Relaxed structures: Y2NiZn

In Y2NiZn, every Zn atom was replaced by Mg, Ga or In. Each began in the structure of Y2NiZn, and the atoms and the lattice relaxed within its symmetry.

Y2NiZn (P4/mmm), relaxed in PBEsol (our DFT code):
{"group": "P4/mmm", "cell": {"a": 3.42, "c": 6.881}, "sites": [["Ni", "1c", 0.5, 0.5, 0], ["Y", "2g", 0, 0, 0.2354], ["Zn", "1d", 0.5, 0.5, 0.5]]}

Y2NiZn (P4/mmm), relaxed in LDA (VASP):
{"group": "P4/mmm", "cell": {"a": 3.379, "c": 6.793}, "sites": [["Ni", "1c", 0.5, 0.5, 0], ["Y", "2g", 0, 0, 0.2351], ["Zn", "1d", 0.5, 0.5, 0.5]]}

Y2NiZn (P4/mmm), relaxed in rMS-RPBEl (VASP):
{"group": "P4/mmm", "cell": {"a": 3.478, "c": 6.998}, "sites": [["Ni", "1c", 0.5, 0.5, 0], ["Y", "2g", 0, 0, 0.2357], ["Zn", "1d", 0.5, 0.5, 0.5]]}

Y2NiMg (P4/mmm), relaxed in PBEsol (our DFT code):
{"group": "P4/mmm", "cell": {"a": 3.41, "c": 7.811}, "sites": [["Mg", "1d", 0.5, 0.5, 0.5], ["Ni", "1c", 0.5, 0.5, 0], ["Y", "2g", 0, 0, 0.2026]]}

Y2NiMg (P4/mmm), relaxed in LDA (VASP):
{"group": "P4/mmm", "cell": {"a": 3.367, "c": 7.718}, "sites": [["Mg", "1d", 0.5, 0.5, 0.5], ["Ni", "1c", 0.5, 0.5, 0], ["Y", "2g", 0, 0, 0.2023]]}

Y2NiMg (P4/mmm), relaxed in rMS-RPBEl (VASP):
{"group": "P4/mmm", "cell": {"a": 3.465, "c": 7.973}, "sites": [["Mg", "1d", 0.5, 0.5, 0.5], ["Ni", "1c", 0.5, 0.5, 0], ["Y", "2g", 0, 0, 0.202]]}

Y2NiGa (P4/mmm), relaxed in LDA (VASP):
{"group": "P4/mmm", "cell": {"a": 3.362, "c": 6.931}, "sites": [["Ga", "1d", 0.5, 0.5, 0.5], ["Ni", "1c", 0.5, 0.5, 0], ["Y", "2g", 0, 0, 0.2318]]}

Y2NiGa (P4/mmm), relaxed in rMS-RPBEl (VASP):
{"group": "P4/mmm", "cell": {"a": 3.455, "c": 7.122}, "sites": [["Ga", "1d", 0.5, 0.5, 0.5], ["Ni", "1c", 0.5, 0.5, 0], ["Y", "2g", 0, 0, 0.2325]]}

Y2NiIn (P4/mmm), relaxed in LDA (VASP):
{"group": "P4/mmm", "cell": {"a": 3.345, "c": 7.609}, "sites": [["In", "1d", 0.5, 0.5, 0.5], ["Ni", "1c", 0.5, 0.5, 0], ["Y", "2g", 0, 0, 0.2112]]}

Y2NiIn (P4/mmm), relaxed in r2SCAN (our DFT code):
{"group": "P4/mmm", "cell": {"a": 3.422, "c": 7.798}, "sites": [["In", "1d", 0.5, 0.5, 0.5], ["Ni", "1c", 0.5, 0.5, 0], ["Y", "2g", 0, 0, 0.2114]]}

Y2NiIn (P4/mmm), relaxed in rMS-RPBEl (VASP):
{"group": "P4/mmm", "cell": {"a": 3.444, "c": 7.799}, "sites": [["In", "1d", 0.5, 0.5, 0.5], ["Ni", "1c", 0.5, 0.5, 0], ["Y", "2g", 0, 0, 0.2121]]}

Y2NiMg (P4/mmm), held on the lattice of Y2NiZn, relaxed in PBEsol (our DFT code):
{"group": "P4/mmm", "cell": {"a": 3.42, "c": 6.881}, "sites": [["Mg", "1d", 0.5, 0.5, 0.5], ["Ni", "1c", 0.5, 0.5, 0], ["Y", "2g", 0, 0, 0.2188]]}

Y2NiMg (P4/mmm), held on the lattice of Y2NiZn, relaxed in LDA (VASP):
{"group": "P4/mmm", "cell": {"a": 3.379, "c": 6.793}, "sites": [["Mg", "1d", 0.5, 0.5, 0.5], ["Ni", "1c", 0.5, 0.5, 0], ["Y", "2g", 0, 0, 0.2181]]}

Y2NiMg (P4/mmm), held on the lattice of Y2NiZn, relaxed in r2SCAN (our DFT code):
{"group": "P4/mmm", "cell": {"a": 3.458, "c": 6.959}, "sites": [["Mg", "1d", 0.5, 0.5, 0.5], ["Ni", "1c", 0.5, 0.5, 0], ["Y", "2g", 0, 0, 0.2188]]}

Y2NiMg (P4/mmm), held on the lattice of Y2NiZn, relaxed in rMS-RPBEl (VASP):
{"group": "P4/mmm", "cell": {"a": 3.478, "c": 6.998}, "sites": [["Mg", "1d", 0.5, 0.5, 0.5], ["Ni", "1c", 0.5, 0.5, 0], ["Y", "2g", 0, 0, 0.2192]]}
